Relaxed structures: CoSi2

Biaxial strain was applied to CoSi2 in the (001) plane. Positive strain is tensile. The atoms and the rest of the lattice relaxed, so that the only stress is the imposed one.

CoSi2 (Fm-3m), relaxed in AM05 (VASP):
{"group": "Fm-3m", "cell": {"a": 5.303}, "sites": [["Co", "4a", 0, 0, 0], ["Si", "8c", 0.25, 0.25, 0.25]]}

CoSi2 (Fm-3m), relaxed in OFR2 (VASP):
{"group": "Fm-3m", "cell": {"a": 5.311}, "sites": [["Co", "4a", 0, 0, 0], ["Si", "8c", 0.25, 0.25, 0.25]]}

CoSi2 (Fm-3m), -1% biaxial strain in the (001) plane, relaxed in AM05 (VASP):
{"group": "I4/mmm", "cell": {"a": 3.712, "c": 5.369}, "sites": [["Co", "2a", 0, 0, 0], ["Si", "4d", 0, 0.5, 0.25]]}

CoSi2 (Fm-3m), -1% biaxial strain in the (001) plane, relaxed in OFR2 (VASP):
{"group": "I4/mmm", "cell": {"a": 3.718, "c": 5.379}, "sites": [["Co", "2a", 0, 0, 0], ["Si", "4d", 0, 0.5, 0.25]]}

CoSi2 (Fm-3m), -1% biaxial strain in the (001) plane, relaxed in LAK (VASP):
{"group": "I4/mmm", "cell": {"a": 3.742, "c": 5.419}, "sites": [["Co", "2a", 0, 0, 0], ["Si", "4d", 0, 0.5, 0.25]]}

CoSi2 (Fm-3m), -1% biaxial strain in the (001) plane, relaxed in HSE06 (our DFT code):
{"group": "I4/mmm", "cell": {"a": 3.708, "c": 5.368}, "sites": [["Co", "2a", 0, 0, 0], ["Si", "4d", 0, 0.5, 0.25]]}

CoSi2 (Fm-3m), +1% biaxial strain in the (001) plane, relaxed in r2SCAN (our DFT code):
{"group": "I4/mmm", "cell": {"a": 3.796, "c": 5.253}, "sites": [["Co", "2a", 0, 0, 0], ["Si", "4d", 0, 0.5, 0.25]]}

CoSi2 (Fm-3m), +1% biaxial strain in the (001) plane, relaxed in AM05 (VASP):
{"group": "I4/mmm", "cell": {"a": 3.787, "c": 5.242}, "sites": [["Co", "2a", 0, 0, 0], ["Si", "4d", 0, 0.5, 0.25]]}

CoSi2 (Fm-3m), +1% biaxial strain in the (001) plane, relaxed in OFR2 (VASP):
{"group": "I4/mmm", "cell": {"a": 3.793, "c": 5.248}, "sites": [["Co", "2a", 0, 0, 0], ["Si", "4d", 0, 0.5, 0.25]]}

CoSi2 (Fm-3m), +1% biaxial strain in the (001) plane, relaxed in LAK (VASP):
{"group": "I4/mmm", "cell": {"a": 3.817, "c": 5.275}, "sites": [["Co", "2a", 0, 0, 0], ["Si", "4d", 0, 0.5, 0.25]]}

CoSi2 (Fm-3m), +1% biaxial strain in the (001) plane, relaxed in HSE06 (our DFT code):
{"group": "I4/mmm", "cell": {"a": 3.783, "c": 5.233}, "sites": [["Co", "2a", 0, 0, 0], ["Si", "4d", 0, 0.5, 0.25]]}

CoSi2 (Fm-3m), +2% biaxial strain in the (001) plane, relaxed in r2SCAN (our DFT code):
{"group": "I4/mmm", "cell": {"a": 3.833, "c": 5.197}, "sites": [["Co", "2a", 0, 0, 0], ["Si", "4d", 0, 0.5, 0.25]]}

CoSi2 (Fm-3m), +2% biaxial strain in the (001) plane, relaxed in AM05 (VASP):
{"group": "I4/mmm", "cell": {"a": 3.825, "c": 5.186}, "sites": [["Co", "2a", 0, 0, 0], ["Si", "4d", 0, 0.5, 0.25]]}

CoSi2 (Fm-3m), +2% biaxial strain in the (001) plane, relaxed in OFR2 (VASP):
{"group": "I4/mmm", "cell": {"a": 3.831, "c": 5.191}, "sites": [["Co", "2a", 0, 0, 0], ["Si", "4d", 0, 0.5, 0.25]]}

CoSi2 (Fm-3m), +2% biaxial strain in the (001) plane, relaxed in LAK (VASP):
{"group": "I4/mmm", "cell": {"a": 3.855, "c": 5.216}, "sites": [["Co", "2a", 0, 0, 0], ["Si", "4d", 0, 0.5, 0.25]]}

CoSi2 (Fm-3m), +2% biaxial strain in the (001) plane, relaxed in HSE06 (our DFT code):
{"group": "I4/mmm", "cell": {"a": 3.82, "c": 5.177}, "sites": [["Co", "2a", 0, 0, 0], ["Si", "4d", 0, 0.5, 0.25]]}

CoSi2 (Fm-3m), +2% biaxial strain in the (001) plane, other dimensions held, relaxed in r2SCAN (our DFT code):
{"group": "I4/mmm", "cell": {"a": 3.833, "c": 5.315}, "sites": [["Co", "2a", 0, 0, 0], ["Si", "4d", 0, 0.5, 0.25]]}

CoSi2 (Fm-3m), +2% biaxial strain in the (001) plane, other dimensions held, relaxed in AM05 (VASP):
{"group": "I4/mmm", "cell": {"a": 3.825, "c": 5.303}, "sites": [["Co", "2a", 0, 0, 0], ["Si", "4d", 0, 0.5, 0.25]]}

CoSi2 (Fm-3m), +2% biaxial strain in the (001) plane, other dimensions held, relaxed in OFR2 (VASP):
{"group": "I4/mmm", "cell": {"a": 3.831, "c": 5.311}, "sites": [["Co", "2a", 0, 0, 0], ["Si", "4d", 0, 0.5, 0.25]]}

CoSi2 (Fm-3m), +2% biaxial strain in the (001) plane, other dimensions held, relaxed in LAK (VASP):
{"group": "I4/mmm", "cell": {"a": 3.855, "c": 5.345}, "sites": [["Co", "2a", 0, 0, 0], ["Si", "4d", 0, 0.5, 0.25]]}

CoSi2 (Fm-3m), +2% biaxial strain in the (001) plane, other dimensions held, relaxed in HSE06 (our DFT code):
{"group": "I4/mmm", "cell": {"a": 3.82, "c": 5.297}, "sites": [["Co", "2a", 0, 0, 0], ["Si", "4d", 0, 0.5, 0.25]]}
